Hexagonal Ti4PN2S from first principles

Ti4PN2S was derived from Ti4AsN2S (P-6m2) by replacing As by P.

How was it computed?
Structure relaxed by r2SCAN in our DFT code. Relaxed separately: the hybrid HSE06 (our DFT code) and PBEsol (our DFT code).

Computing times, on virtual CPUs of a shared Intel Xeon server
Method | k-points | One run
r2SCAN (our DFT code) | 13×13×3 | 56 s on 1 CPU
PBEsol (our DFT code) | 13×13×3 | 47 s on 1 CPU
SCAN (VASP) | 13×13×3 | not given
HSE06 (our DFT code) | 11×11×3 | 91 s on 4 CPUs
HSE12s (our DFT code) | 11×11×3 | 2 min on 4 CPUs
One run is the wall time to compute the 8-atom cell from scratch, at fixed geometry with those k-points, plus any analysis of its bands, orbitals and charges, which differs between methods.

The formation energy's elemental references include orthorhombic P and the S8 molecule. The resistivity is only the part that phonons cause in a perfect, ordered crystal, by the Boltzmann equation with harmonic phonons and no thermal expansion. In tests, half of 74 compounds measured 1.1 to 2 times r2SCAN's value, or 1.2 to 2.1 times PBEsol's, in part from their defects. A quarter measured more, carbides often several times as much, and a few about a third less than was computed. The mean over directions is the inverse of the mean conductivity, and is near a polycrystal's value. HSE06 tends to make a metal's bands too wide and its moments too large, so a GGA is often nearer to measurement.

Where are the atoms?
data_Ti4PN2S
_symmetry_space_group_name_H-M 'P-6m2'
_symmetry_Int_Tables_number 187
_cell_length_a 3.171
_cell_length_b 3.171
_cell_length_c 11.139
_cell_angle_alpha 90
_cell_angle_beta 90
_cell_angle_gamma 120
loop_
_atom_site_label
_atom_site_fract_x
_atom_site_fract_y
_atom_site_fract_z
N1 0.3333 0.6667 0.2516
S1 0 0 0.5
Ti1 0.6667 0.3333 0.3472
Ti2 0 0 0.153
P1 0.6667 0.3333 0

What is known of its stability?
At 0 K, r2SCAN finds no imaginary vibration in a supercell of 400 atoms.

What does the calculation predict?
Method | Formation energy (eV/atom) | Volume per atom (Å³) | Resistivity from phonons at 300 K (mean over directions), in μΩ cm | Bulk modulus (GPa)
r2SCAN | −1.677 | 12.13 | 24.1 | n/a
HSE06 | −1.612 | 11.89 | n/a | n/a
PBEsol | −1.679 | 11.79 | 19.0 | 207

It has no band gap in r2SCAN, and the states at the Fermi level are mainly Ti d. It has none in HSE06 or HSE12s either.